Relaxed structures: CdPbSe2

In CdPbSe2, every Cd atom was replaced by Ge or Sn. Each began in the structure of CdPbSe2, and the atoms and the lattice relaxed within its symmetry.

PbGeSe2 (P4/mmm), unstable to distortion according to a learned potential, relaxed in PBE (GPAW):
{"group": "P4/mmm", "cell": {"a": 4.223, "c": 5.97}, "sites": [["Ge", "1a", 0, 0, 0], ["Pb", "1d", 0.5, 0.5, 0.5], ["Se", "1b", 0, 0, 0.5], ["Se", "1c", 0.5, 0.5, 0]]}

PbGeSe2 (P4/mmm), held on the lattice of CdPbSe2, relaxed in PBE (GPAW):
{"group": "P4/mmm", "cell": {"a": 4.234, "c": 5.98}, "sites": [["Ge", "1a", 0, 0, 0], ["Pb", "1d", 0.5, 0.5, 0.5], ["Se", "1b", 0, 0, 0.5], ["Se", "1c", 0.5, 0.5, 0]]}
